Relaxed structures: ErSeO3Cl

Films of ErSeO3Cl with (010) faces were cut to different thicknesses. Each has the bulk's composition, and bare surfaces. The in-plane lattice was held at the bulk's, and all atoms relaxed.

ErSeO3Cl (Pnma), spin-polarized, relaxed in PBEsol:
{"group": "Pnma", "cell": {"a": 7.135, "b": 6.903, "c": 8.734}, "sites": [["Cl", "4c", 0.0581, 0.75, 0.3171], ["Er", "4c", 0.1042, 0.25, 0.9608], ["O", "4c", 0.2452, 0.75, 0.6771], ["O", "8d", 0.1429, 0.5718, 0.9322], ["Se", "4c", 0.2059, 0.25, 0.366]]}

The (010) surface of ErSeO3Cl (Pnma), 3.5 Å film, spin-polarized, relaxed in PBEsol:
12
Lattice="8.7344 0 0 0 7.1348 0 0 0 15.4594" pbc="T T F"
O 8.09 0.894 6.457
O 5.012 4.461 6.457
Cl 2.638 0.707 7.73
O 5.861 1.707 7.73
Se 7.556 1.947 7.73
Er 4.122 2.977 7.73
Cl 1.729 4.275 7.73
O 7.241 5.274 7.73
Se 5.545 5.515 7.73
Er 0.246 6.544 7.73
O 8.09 0.894 9.002
O 5.012 4.461 9.002

The (010) surface of ErSeO3Cl (Pnma), 6.9 Å film, spin-polarized, relaxed in PBEsol:
24
Lattice="8.7344 0 0 0 7.1348 0 0 0 18.9107" pbc="T T F"
O 7.931 0.476 6.462
O 5.171 4.044 6.462
Cl 2.643 0.48 7.316
Cl 1.725 4.047 7.316
Se 7.466 1.767 7.46
Se 5.636 5.334 7.46
O 5.813 1.494 7.748
O 7.288 5.062 7.748
Er 4.019 2.715 7.84
Er 0.348 6.282 7.84
O 8.155 1.006 8.9
O 4.946 4.574 8.9
O 3.788 2.561 10.011
O 0.579 6.129 10.011
Er 8.386 0.852 11.071
Er 4.715 4.42 11.071
O 1.446 2.073 11.162
O 2.921 5.641 11.162
Se 3.099 1.801 11.45
Se 1.269 5.368 11.45
Cl 7.01 3.088 11.594
Cl 6.092 6.655 11.594
O 3.564 3.091 12.449
O 0.804 6.659 12.449

The (010) surface of ErSeO3Cl (Pnma), 10.4 Å film, spin-polarized, relaxed in PBEsol:
36
Lattice="8.7344 0 0 0 7.1348 0 0 0 22.362" pbc="T T F"
O 8.028 0.776 6.468
O 5.074 4.343 6.468
Cl 2.688 0.585 7.379
Cl 1.679 4.152 7.379
Se 7.523 1.963 7.575
Se 5.579 5.53 7.575
O 5.847 1.699 7.703
O 7.254 5.266 7.703
Er 4.038 2.881 7.775
Er 0.329 6.448 7.775
O 8.127 1.046 8.956
O 4.975 4.613 8.956
O 3.743 2.615 9.954
O 0.624 6.183 9.954
Er 8.339 0.799 11.181
Se 3.177 1.526 11.181
O 1.527 1.844 11.181
Cl 7.177 3.233 11.181
Er 4.763 4.366 11.181
Se 1.19 5.094 11.181
O 2.84 5.411 11.181
Cl 5.925 6.801 11.181
O 3.743 2.615 12.408
O 0.624 6.183 12.408
O 8.127 1.046 13.406
O 4.975 4.613 13.406
Er 4.038 2.881 14.587
Er 0.329 6.448 14.587
O 5.847 1.699 14.659
O 7.254 5.266 14.659
Se 7.523 1.963 14.787
Se 5.579 5.53 14.787
Cl 2.688 0.585 14.983
Cl 1.679 4.152 14.983
O 8.028 0.776 15.894
O 5.074 4.343 15.894
